Trigonal Ba3Ga3Ge2SbO14 from first principles

Ba3Ga3Ge2SbO14 was built from Sr3Ga3Ge2SbO14 (P321) by replacing Sr by Ba.

Our DFT code relaxed the cell in HSE06, with our DFT code's soft PAW datasets, plane waves to 420 eV, Gaussian smearing of 0.02 eV, and energies, forces and stresses corrected to twice the k-points along each axis by r2SCAN's change. That geometry also served for the hybrid DD-r2SCANH+SOC (our DFT code). A copy was also relaxed with r2SCAN (our DFT code) and the machine-learned potential MACE-MPA-0.

Computing times, on virtual CPUs of a shared AMD EPYC server
Method | k-points | One run
HSE06 (our DFT code) | 2×2×3 | 55 s on 2 CPUs
r2SCAN (our DFT code) | 3×3×4 | 80 s on 1 CPU
TPSS (VASP) | 3×3×4 | not given
DD-r2SCANH+SOC (our DFT code) | 2×2×2 | 2.7 min on 6 CPUs
MACE-MPA-0 | n/a | under 1 s on 1 CPU
One run is the wall time to compute the 23-atom cell from scratch, at fixed geometry with those k-points, plus any analysis of its bands, orbitals and charges, which differs between methods. One run of DD-r2SCANH+SOC (our DFT code) leaves out the run for its permittivity. Semilocal runs correct the energies, forces and stresses of HSE06 (our DFT code) for a coarse k-mesh, and a single run's time leaves them out.

DD-r2SCANH is a dielectric-dependent global hybrid on r2SCAN, whose share of exact exchange is 1/ε∞. By the cell's electronic permittivity in r2SCAN, 1/ε∞ is 30.1%. The HSE06 k-mesh is coarse, which can put its gap about 0.05 eV off.

The crystal is trigonal, P321 (No. 150), with a = 8.633 Å, c = 5.216 Å. Its sites are O 2d (2/3, 1/3, 0.187), 6g (0.2133, 0.0990, 0.226), 6g (0.2942, 0.4630, 0.348); Ga 3f (0, 0.7541, 1/2); Ge 2d (1/3, 2/3, 0.485); Ba 3e (0, 0.4291, 0); Sb 1a (0, 0, 0). Ba has 8 O at 2.68 to 3.02 Å; Ga has 4 O at 1.84 to 1.88 Å; Ge has 4 O at 1.71 to 1.77 Å.

Band gap (eV): HSE06 gives 4.99, r2SCAN gives 3.88, DD-r2SCANH+SOC gives 6.57
Formation energy (eV/atom): HSE06 gives −2.232, r2SCAN gives −2.367, MACE-MPA-0 gives −2.306
Volume per atom (Å³): HSE06 gives 14.64, r2SCAN gives 14.61, MACE-MPA-0 gives 15.24
Bulk modulus (GPa): MACE-MPA-0 gives 88
Harmonic-mean electron mass (m_e): r2SCAN gives 0.386
Shear modulus (GPa): MACE-MPA-0 gives 41
Debye temperature from elasticity (K): MACE-MPA-0 gives 373

In HSE06 the gap is indirect.

At 0 K, HSE06 finds no imaginary vibration at the zone centre.